Trigonal ZnBi2Te4 from first principles

This crystal was built from MnBi2Te4 (R-3m) by replacing Mn by Zn.

How was it computed?
We optimised the atoms and lattice with plane-wave rev-vdW-DF2 in VASP, keeping the symmetry.

Computing times, on virtual CPUs of a shared server
Method | k-points | One run
rev-vdW-DF2 (VASP) | 10×10×10 | 2.7 min on 6 CPUs
One run is the wall time to compute the 7-atom cell from scratch, at fixed geometry with those k-points, plus any analysis of its bands, orbitals and charges, which differs between methods.

Spin-orbit coupling is left out of the properties listed below, though the crystal holds Bi and Te.

Where are the atoms?
data_ZnBi2Te4
_symmetry_space_group_name_H-M 'R-3m'
_symmetry_Int_Tables_number 166
_cell_length_a 4.329
_cell_length_b 4.329
_cell_length_c 40.719
_cell_angle_alpha 90
_cell_angle_beta 90
_cell_angle_gamma 120
loop_
_atom_site_label
_atom_site_fract_x
_atom_site_fract_y
_atom_site_fract_z
Zn1 0 0 0
Te1 0 0 0.1326
Te2 0 0 0.2962
Bi1 0 0 0.4225

Zn has 6 Te at 2.92 Å; Bi has 6 Te at 3.06 to 3.28 Å.

What does the calculation predict?
Method | Band gap (eV) | Formation energy (eV/atom) | Volume per atom (Å³)
rev-vdW-DF2 | 0.04 | −0.209 | 31.47